Computed properties of AgGaCl4 (I-4)

The starting structure is a calculated one, made by putting other elements into a structure from the Materials Project or the Crystallography Open Database and relaxing it with the learned potential PET-OMat.

VASP relaxed the cell in HSE06, with PBE PAW potentials (Cl, Ga_d, Ag), a 520 eV cutoff, Gaussian smearing of 0.02 eV, 25% exact exchange screened at 0.2 1/Å, and energies, forces and stresses corrected to twice the k-points along each axis by r2SCAN's change. A copy was also relaxed with r2SCAN (VASP) and the machine-learned potential MACE-MPA-0.

Computing times, on virtual CPUs of a shared Intel Xeon server
Method | k-points | One run
HSE06 (VASP) | 4×4×4 | not given
r2SCAN (VASP) | 6×6×6 | not given
MS2 (GPAW) | 6×6×6 | 5.8 min on 2 CPUs
HSEsol (VASP) | 3×3×3 | not given
MACE-MPA-0 | n/a | under 1 s on 1 CPU
One run is the wall time to compute the 6-atom cell from scratch, at fixed geometry with those k-points, plus any analysis of its bands, orbitals and charges, which differs between methods. Semilocal runs correct the energies, forces and stresses of HSE06 (VASP) and HSEsol (VASP) for a coarse k-mesh, and a single run's time leaves them out.

Property | HSE06 | r2SCAN | MACE-MPA-0
Band gap (eV) | 4.96 | 3.74 | n/a
Formation energy (eV/atom) | −1.068 | −1.111 | −1.080
Volume per atom (Å³) | 32.19 | 28.53 | 33.14
Bulk modulus (GPa) | n/a | n/a | 5
Shear modulus (GPa) | n/a | n/a | 2
Debye temperature from elasticity (K) | n/a | n/a | 88

In HSE06 the valence edge is mainly Ag d and Cl p; the conduction edge is mainly Ag s, Ga s, Cl s and Cl p. LDA in the program GPAW disagrees on the volume per atom, giving 24.55 Å³.

At 0 K, PBEsol in the program VASP finds a vibration that is very soft or unstable.

The crystal is tetragonal (I-4). Its primitive cell in fractional coordinates:
a, b, c = 6.764, 6.764, 6.764 Å; α, β, γ = 126.56°, 126.56°, 78.97°
Cl 0.1664 0.6521 0.0808
Cl 0.3479 0.4287 0.5143
Cl 0.5713 0.0856 0.9192
Cl 0.9144 0.8336 0.4857
Ga 0.25 0.75 0.5
Ag 0 0 0

Ga has 4 Cl at 2.19 Å; Ag has 4 Cl at 2.62 Å.